Relaxed structures: VMnAs

In VMnAs, every Mn atom was replaced by Co or Cu. Each began in the structure of VMnAs, and the atoms and the lattice relaxed within its symmetry.

VMnAs (P4/nmm), spin-polarized, relaxed in r2SCAN (our DFT code):
{"group": "P4/nmm", "origin": 2, "cell": {"a": 3.697, "c": 6.537}, "sites": [["As", "2c", 0.25, 0.25, 0.2714], ["Mn", "2c", 0.25, 0.25, 0.6625], ["V", "2a", 0.25, 0.75, 0]]}

VMnAs (P4/nmm), spin-polarized, relaxed in PBEsol (our DFT code):
{"group": "P4/nmm", "origin": 2, "cell": {"a": 3.585, "c": 6.36}, "sites": [["As", "2c", 0.25, 0.25, 0.2845], ["Mn", "2c", 0.25, 0.25, 0.6688], ["V", "2a", 0.25, 0.75, 0]]}

VMnAs (P4/nmm), spin-polarized, relaxed in N12 (VASP):
{"group": "P4/nmm", "origin": 2, "cell": {"a": 3.435, "c": 6.342}, "sites": [["As", "2c", 0.25, 0.25, 0.2911], ["Mn", "2c", 0.25, 0.25, 0.6527], ["V", "2a", 0.25, 0.75, 0]]}

VMnAs (P4/nmm), spin-polarized, relaxed in HSE06 (our DFT code):
{"group": "P4/nmm", "origin": 2, "cell": {"a": 3.72, "c": 6.602}, "sites": [["As", "2c", 0.25, 0.25, 0.2635], ["Mn", "2c", 0.25, 0.25, 0.6583], ["V", "2a", 0.25, 0.75, 0]]}

VCoAs (P4/nmm), relaxed in PBEsol (our DFT code):
{"group": "P4/nmm", "origin": 2, "cell": {"a": 3.526, "c": 6.161}, "sites": [["As", "2c", 0.25, 0.25, 0.3082], ["Co", "2c", 0.25, 0.25, 0.6952], ["V", "2a", 0.25, 0.75, 0]]}

VCoAs (P4/nmm), relaxed in N12 (VASP):
{"group": "P4/nmm", "origin": 2, "cell": {"a": 3.48, "c": 6.188}, "sites": [["As", "2c", 0.25, 0.25, 0.3044], ["Co", "2c", 0.25, 0.25, 0.6831], ["V", "2a", 0.25, 0.75, 0]]}

VCoAs (P4/nmm), relaxed in HSE06 (our DFT code):
{"group": "P4/nmm", "origin": 2, "cell": {"a": 3.475, "c": 6.33}, "sites": [["As", "2c", 0.25, 0.25, 0.3035], ["Co", "2c", 0.25, 0.25, 0.6789], ["V", "2a", 0.25, 0.75, 0]]}

VCuAs (P4/nmm), relaxed in PBEsol (our DFT code):
{"group": "P4/nmm", "origin": 2, "cell": {"a": 3.682, "c": 6.137}, "sites": [["As", "2c", 0.25, 0.25, 0.2887], ["Cu", "2c", 0.25, 0.25, 0.6853], ["V", "2a", 0.25, 0.75, 0]]}

VCuAs (P4/nmm), relaxed in N12 (VASP):
{"group": "P4/nmm", "origin": 2, "cell": {"a": 3.649, "c": 6.18}, "sites": [["As", "2c", 0.25, 0.25, 0.2794], ["Cu", "2c", 0.25, 0.25, 0.6681], ["V", "2a", 0.25, 0.75, 0]]}

VCuAs (P4/nmm), relaxed in HSE06 (our DFT code):
{"group": "P4/nmm", "origin": 2, "cell": {"a": 3.682, "c": 6.251}, "sites": [["As", "2c", 0.25, 0.25, 0.2812], ["Cu", "2c", 0.25, 0.25, 0.6748], ["V", "2a", 0.25, 0.75, 0]]}
